Relaxed structures: Ni3Fe

In Ni3Fe, one Ni atom in 24 was replaced by In, Sn or Sb. All runs used one cell of 32 atoms, in which the atoms and the lattice relaxed.

In substituting for Ni in Ni3Fe (Pm-3m), 1 in 24, spin-polarized, relaxed in r2SCAN:
{"group": "P4/mmm", "cell": {"a": 7.118, "c": 7.038}, "sites": [["Fe", "4j", 0.2619, 0.2619, 0], ["Fe", "4k", 0.2503, 0.2503, 0.5], ["In", "1a", 0, 0, 0], ["Ni", "1b", 0, 0, 0.5], ["Ni", "1c", 0.5, 0.5, 0], ["Ni", "1d", 0.5, 0.5, 0.5], ["Ni", "2e", 0, 0.5, 0.5], ["Ni", "2f", 0, 0.5, 0], ["Ni", "8s", 0, 0.2579, 0.2562], ["Ni", "8t", 0.2508, 0.5, 0.2525]]}

In substituting for Ni in Ni3Fe (Pm-3m), 1 in 24, spin-polarized, relaxed in PBEsol:
{"group": "P4/mmm", "cell": {"a": 7.061, "c": 6.996}, "sites": [["Fe", "4j", 0.2615, 0.2615, 0], ["Fe", "4k", 0.2501, 0.2501, 0.5], ["In", "1a", 0, 0, 0], ["Ni", "1b", 0, 0, 0.5], ["Ni", "1c", 0.5, 0.5, 0], ["Ni", "1d", 0.5, 0.5, 0.5], ["Ni", "2e", 0, 0.5, 0.5], ["Ni", "2f", 0, 0.5, 0], ["Ni", "8s", 0, 0.258, 0.2562], ["Ni", "8t", 0.2507, 0.5, 0.2523]]}

Sn substituting for Ni in Ni3Fe (Pm-3m), 1 in 24, spin-polarized, relaxed in r2SCAN:
{"group": "P4/mmm", "cell": {"a": 7.127, "c": 7.031}, "sites": [["Fe", "4j", 0.2628, 0.2628, 0], ["Fe", "4k", 0.2502, 0.2502, 0.5], ["Ni", "1b", 0, 0, 0.5], ["Ni", "1c", 0.5, 0.5, 0], ["Ni", "1d", 0.5, 0.5, 0.5], ["Ni", "2e", 0, 0.5, 0.5], ["Ni", "2f", 0, 0.5, 0], ["Ni", "8s", 0, 0.2576, 0.2553], ["Ni", "8t", 0.2507, 0.5, 0.2529], ["Sn", "1a", 0, 0, 0]]}

Sn substituting for Ni in Ni3Fe (Pm-3m), 1 in 24, spin-polarized, relaxed in PBEsol:
{"group": "P4/mmm", "cell": {"a": 7.062, "c": 7.003}, "sites": [["Fe", "4j", 0.2621, 0.2621, 0], ["Fe", "4k", 0.2502, 0.2502, 0.5], ["Ni", "1b", 0, 0, 0.5], ["Ni", "1c", 0.5, 0.5, 0], ["Ni", "1d", 0.5, 0.5, 0.5], ["Ni", "2e", 0, 0.5, 0.5], ["Ni", "2f", 0, 0.5, 0], ["Ni", "8s", 0, 0.2578, 0.2555], ["Ni", "8t", 0.2507, 0.5, 0.2526], ["Sn", "1a", 0, 0, 0]]}

Sb substituting for Ni in Ni3Fe (Pm-3m), 1 in 24, spin-polarized, relaxed in r2SCAN:
{"group": "P4/mmm", "cell": {"a": 7.127, "c": 7.035}, "sites": [["Fe", "4j", 0.2634, 0.2634, 0], ["Fe", "4k", 0.2502, 0.2502, 0.5], ["Ni", "1b", 0, 0, 0.5], ["Ni", "1c", 0.5, 0.5, 0], ["Ni", "1d", 0.5, 0.5, 0.5], ["Ni", "2e", 0, 0.5, 0.5], ["Ni", "2f", 0, 0.5, 0], ["Ni", "8s", 0, 0.2573, 0.2547], ["Ni", "8t", 0.2506, 0.5, 0.2531], ["Sb", "1a", 0, 0, 0]]}

Sb substituting for Ni in Ni3Fe (Pm-3m), 1 in 24, spin-polarized, relaxed in PBEsol:
{"group": "P4/mmm", "cell": {"a": 7.06, "c": 7.008}, "sites": [["Fe", "4j", 0.2623, 0.2623, 0], ["Fe", "4k", 0.2503, 0.2503, 0.5], ["Ni", "1b", 0, 0, 0.5], ["Ni", "1c", 0.5, 0.5, 0], ["Ni", "1d", 0.5, 0.5, 0.5], ["Ni", "2e", 0, 0.5, 0.5], ["Ni", "2f", 0, 0.5, 0], ["Ni", "8s", 0, 0.2575, 0.255], ["Ni", "8t", 0.2507, 0.5, 0.2529], ["Sb", "1a", 0, 0, 0]]}
